Computed properties of TaVW2C3 (R3m)

TaVW2C3 was modelled from TaNbW2C3 (R3m; itself made from Ta4C3 by substitution) by replacing Nb by V.

VASP relaxed the cell in r2SCAN, with PBE PAW potentials (C, V_sv, Ta_pv, W_sv), a 520 eV cutoff, Gaussian smearing of 0.1 eV. A copy was also relaxed with the machine-learned potential PET-OMat-S.

Computing times, on virtual CPUs of a shared AMD EPYC server
Method | k-points | One run
r2SCAN (VASP) | 14×14×14 | 3.9 min on 8 CPUs
v2-sregTM (VASP) | 14×14×14 | 5.2 min on 6 CPUs
PET-OMat-S | n/a | under 1 s on 1 CPU
One run is the wall time to compute the 7-atom cell from scratch, at fixed geometry with those k-points, plus any analysis of its bands, orbitals and charges, which differs between methods.

The formation energy's elemental references include diamond-cubic C. The density of states is a broadened average over interpolated bands, and can be 20% or more from the value at the Fermi level itself.

Property | Method and value
Formation energy (eV/atom) | r2SCAN gives −0.249, PET-OMat-S gives −0.220
Volume per atom (Å³) | r2SCAN gives 11.19, PET-OMat-S gives 11.33
Bulk modulus (GPa) | PET-OMat-S gives 286
Density of states at E_F (states/eV per atom) | r2SCAN gives 0.44

It has no band gap in r2SCAN, and the states at the Fermi level are mainly W d, V d and Ta d.

At 0 K, PET-OMat-S finds no imaginary vibration in a supercell of 28 atoms.

The crystal is trigonal (R3m). Its primitive cell in extended XYZ format, in Å:
7
Lattice="1.5172 2.6279 0 -1.5172 2.6279 0 0 -1.752 9.8257" pbc="T T T"
C 0 1.752 4.657
C 0 0 0.231
C 0 3.504 7.25
V 0 3.504 3.705
Ta 0 1.752 8.686
W 0 1.752 1.397
W 0 0 5.959